Relaxed structures: Sn3Ge7

One point defect at a time was put into Sn3Ge7: Ge vacancy (site 3 of 7); Sn vacancy (site 3 of 3). The perfect cell has 30 atoms. Its lattice was held, and the atoms relaxed.

Sn3Ge7 (Imm2), relaxed in r2SCAN (our DFT code):
{"group": "Imm2", "cell": {"a": 4.196, "b": 4.211, "c": 29.876}, "sites": [["Ge", "2a", 0, 0, 0.0026], ["Ge", "2a", 0, 0, 0.5945], ["Ge", "2a", 0, 0, 0.8055], ["Ge", "2b", 0, 0.5, 0.1405], ["Ge", "2b", 0, 0.5, 0.3514], ["Ge", "2b", 0, 0.5, 0.5486], ["Ge", "2b", 0, 0.5, 0.9569], ["Sn", "2a", 0, 0, 0.1928], ["Sn", "2a", 0, 0, 0.4041], ["Sn", "2b", 0, 0.5, 0.7531]]}

Sn3Ge7 (Imm2), relaxed in PBEsol (our DFT code):
{"group": "Imm2", "cell": {"a": 4.182, "b": 4.213, "c": 29.842}, "sites": [["Ge", "2a", 0, 0, 0.0026], ["Ge", "2a", 0, 0, 0.5943], ["Ge", "2a", 0, 0, 0.8055], ["Ge", "2b", 0, 0.5, 0.1404], ["Ge", "2b", 0, 0.5, 0.3515], ["Ge", "2b", 0, 0.5, 0.5486], ["Ge", "2b", 0, 0.5, 0.957], ["Sn", "2a", 0, 0, 0.1927], ["Sn", "2a", 0, 0, 0.4041], ["Sn", "2b", 0, 0.5, 0.7532]]}

Sn3Ge7 (Imm2), relaxed in LDA (CP2K):
{"group": "Imm2", "cell": {"a": 4.129, "b": 4.142, "c": 29.293}, "sites": [["Ge", "2a", 0, 0, 0.0026], ["Ge", "2a", 0, 0, 0.5948], ["Ge", "2a", 0, 0, 0.8052], ["Ge", "2b", 0, 0.5, 0.141], ["Ge", "2b", 0, 0.5, 0.3513], ["Ge", "2b", 0, 0.5, 0.5487], ["Ge", "2b", 0, 0.5, 0.9566], ["Sn", "2a", 0, 0, 0.1933], ["Sn", "2a", 0, 0, 0.4039], ["Sn", "2b", 0, 0.5, 0.7527]]}

A neutral Ge vacancy (site 3 of 7) in Sn3Ge7 (Imm2), 30-atom cell, relaxed in r2SCAN (our DFT code):
29
Lattice="4.1959 4.211 0 8.3918 -4.211 0 -2.0979 -2.1055 -14.9381" pbc="T T T"
Ge 6.277 -2.079 -14.788
Ge 2.115 2.079 -14.788
Ge 2.098 -2.106 -14.686
Ge 8.392 -2.106 -13.469
Ge -0.046 -2.101 -13.31
Ge 4.242 -2.11 -13.31
Ge 4.202 -4.246 -12.037
Ge 8.386 -4.176 -12.037
Ge 2.33 0.033 -11.103
Ge 6.062 -0.033 -11.103
Ge 6.294 -4.211 -10.65
Sn 2.098 -2.106 -9.466
Sn 6.276 -1.962 -9.275
Sn 2.116 1.962 -9.275
Sn 4.138 -2.115 -7.432
Sn 8.392 -2.106 -7.394
Sn 4.254 2.115 -7.432
Ge 8.385 -4.216 -5.811
Ge 4.196 0 -5.833
Ge 8.398 0.005 -5.811
Ge 2.097 0.007 -4.426
Ge 6.295 -0.007 -4.426
Ge 10.49 0 -4.41
Sn 6.292 -2.101 -2.813
Sn 2.1 2.101 -2.813
Sn 6.294 2.106 -2.823
Ge 4.199 -2.081 -1.21
Ge 8.392 -2.106 -1.217
Ge 4.193 2.081 -1.21

A neutral Ge vacancy (site 3 of 7) in Sn3Ge7 (Imm2), 30-atom cell, relaxed in PBEsol (our DFT code):
29
Lattice="4.1818 4.2129 0 8.3636 -4.2129 0 -2.0909 -2.1064 -14.921" pbc="T T T"
Ge 6.229 -2.076 -14.737
Ge 2.134 2.076 -14.737
Ge 2.091 -2.106 -14.61
Ge 8.364 -2.106 -13.446
Ge -0.046 -2.197 -13.184
Ge 4.228 -2.016 -13.184
Ge 4.159 -4.241 -12.014
Ge 8.386 -4.185 -12.014
Ge 2.474 0.038 -11.236
Ge 5.89 -0.038 -11.236
Ge 6.273 -4.213 -10.618
Sn 2.091 -2.106 -9.548
Sn 6.227 -1.904 -9.305
Sn 2.136 1.904 -9.305
Sn 4.09 -2.118 -7.44
Sn 8.364 -2.106 -7.428
Sn 4.273 2.118 -7.44
Ge 8.356 -4.209 -5.816
Ge 4.182 0 -5.829
Ge 8.372 -0.004 -5.816
Ge 2.086 0.014 -4.415
Ge 6.278 -0.014 -4.415
Ge 10.455 0 -4.404
Sn 6.273 -2.107 -2.792
Sn 2.091 2.107 -2.792
Sn 6.273 2.106 -2.806
Ge 4.187 -2.071 -1.171
Ge 8.364 -2.106 -1.177
Ge 4.176 2.071 -1.171

A neutral Ge vacancy (site 3 of 7) in Sn3Ge7 (Imm2), 30-atom cell, relaxed in LDA (CP2K):
29
Lattice="4.1295 4.1418 0 8.259 -4.1418 0 -2.0647 -2.0709 -14.6466" pbc="T T T"
Ge 6.161 -2.039 -14.48
Ge 2.098 2.039 -14.48
Ge 2.065 -2.071 -14.359
Ge 8.259 -2.071 -13.206
Ge -0.048 -2.14 -12.97
Ge 4.177 -2.002 -12.97
Ge 4.119 -4.17 -11.795
Ge 8.269 -4.114 -11.795
Ge 2.383 0.037 -10.962
Ge 5.876 -0.037 -10.962
Ge 6.194 -4.142 -10.424
Sn 2.065 -2.071 -9.316
Sn 6.159 -1.906 -9.101
Sn 2.1 1.906 -9.101
Sn 4.06 -2.083 -7.305
Sn 8.259 -2.071 -7.286
Sn 4.199 2.083 -7.305
Ge 8.25 -4.14 -5.715
Ge 4.129 0 -5.731
Ge 8.268 -0.002 -5.715
Ge 2.06 0.011 -4.34
Ge 6.199 -0.011 -4.34
Ge 10.324 0 -4.328
Sn 6.195 -2.07 -2.753
Sn 2.064 2.07 -2.753
Sn 6.194 2.071 -2.763
Ge 8.259 -2.071 -1.18
Ge 4.137 -2.038 -1.174
Ge 4.122 2.038 -1.174

A neutral Sn vacancy (site 3 of 3) in Sn3Ge7 (Imm2), 30-atom cell, relaxed in r2SCAN (our DFT code):
29
Lattice="4.1959 4.211 0 8.3918 -4.211 0 -2.0979 -2.1055 -14.9381" pbc="T T T"
Ge 4.196 -2.106 -13.555
Ge -0.005 -2.138 -13.533
Ge 8.397 -2.073 -13.533
Ge 4.193 -4.202 -12.152
Ge 0 0 -12.172
Ge 4.198 -0.009 -12.152
Ge 6.294 -4.219 -10.763
Ge 2.098 0.008 -10.763
Ge 6.294 0 -10.765
Sn 2.107 -2.105 -9.194
Sn 6.284 -2.106 -9.194
Sn 2.098 2.106 -9.155
Sn 4.196 -2.106 -7.301
Sn 8.349 -2.117 -7.309
Sn 4.239 2.117 -7.309
Ge 0 0 -5.687
Ge 4.149 0.015 -5.711
Ge 8.438 -0.015 -5.711
Ge 6.294 0 -4.411
Ge 10.514 -0.363 -4.273
Ge 2.074 0.363 -4.273
Sn 6.424 -2.225 -2.867
Sn 6.163 2.225 -2.867
Ge 8.736 -2.126 -1.408
Ge 3.852 2.126 -1.408
Ge 4.196 -2.106 -1.32
Ge 0 0 -0.007
Ge 4.17 0.027 -0.002
Ge 8.417 -0.027 -0.002

A neutral Sn vacancy (site 3 of 3) in Sn3Ge7 (Imm2), 30-atom cell, relaxed in PBEsol (our DFT code):
29
Lattice="4.1818 4.2129 0 8.3636 -4.2129 0 -2.0909 -2.1064 -14.921" pbc="T T T"
Ge -0.016 -2.144 -13.564
Ge 4.182 -2.106 -13.587
Ge 8.38 -2.069 -13.564
Ge 4.177 -4.199 -12.171
Ge 0 0 -12.192
Ge 4.187 -0.013 -12.171
Ge 6.271 -4.226 -10.763
Ge 2.093 0.013 -10.763
Ge 6.273 0 -10.768
Sn 2.109 -2.105 -9.189
Sn 6.255 -2.107 -9.189
Sn 2.091 2.106 -9.127
Sn 4.182 -2.106 -7.234
Sn 8.3 -2.141 -7.241
Sn 4.245 2.141 -7.241
Ge 0 0 -5.566
Ge 4.097 0.027 -5.64
Ge 8.449 -0.027 -5.64
Ge 6.273 0 -4.387
Ge 10.479 -0.513 -4.132
Ge 2.067 0.513 -4.132
Sn 6.423 -2.247 -2.86
Sn 6.122 2.247 -2.86
Ge 8.852 -2.128 -1.521
Ge 3.694 2.128 -1.521
Ge 4.182 -2.106 -1.335
Ge 8.394 -0.056 -0.059
Ge 0 0 -0.096
Ge 4.152 0.056 -0.059

A neutral Sn vacancy (site 3 of 3) in Sn3Ge7 (Imm2), 30-atom cell, relaxed in LDA (CP2K):
29
Lattice="4.1295 4.1418 0 8.259 -4.1418 0 -2.0647 -2.0709 -14.6466" pbc="T T T"
Ge -0.013 -2.107 -13.291
Ge 4.129 -2.071 -13.312
Ge 8.272 -2.035 -13.291
Ge 4.124 -4.131 -11.92
Ge 0 0 -11.94
Ge 4.135 -0.011 -11.92
Ge 6.192 -4.149 -10.541
Ge 2.067 0.007 -10.541
Ge 6.194 0 -10.543
Sn 2.079 -2.072 -8.994
Sn 6.18 -2.07 -8.994
Sn 2.065 2.071 -8.95
Sn 8.209 -2.097 -7.153
Sn 4.179 2.097 -7.153
Sn 4.129 -2.071 -7.141
Ge 4.063 0.026 -5.582
Ge 8.325 -0.026 -5.582
Ge 0 0 -5.523
Ge 6.194 0 -4.33
Ge 10.344 -0.441 -4.111
Ge 2.044 0.441 -4.111
Sn 6.326 -2.195 -2.815
Sn 6.062 2.195 -2.815
Ge 8.678 -2.09 -1.468
Ge 3.711 2.09 -1.468
Ge 4.129 -2.071 -1.303
Ge 0 0 -0.063
Ge 4.099 0.045 -0.033
Ge 8.289 -0.045 -0.033
